Relaxed structures: SnS2

The crystal structure of SnS2 was changed from P63mc to I-42d, octahedral (1T) or Fd-3m. The composition was held, and the atoms and the lattice relaxed within each structure's symmetry.

SnS2 (I-42d), relaxed in PBE+D3(BJ) (Quantum ESPRESSO):
{"group": "I-42d", "cell": {"a": 5.491, "c": 10.505}, "sites": [["S", "8d", 0.2258, 0.25, 0.625], ["Sn", "4a", 0, 0, 0]]}
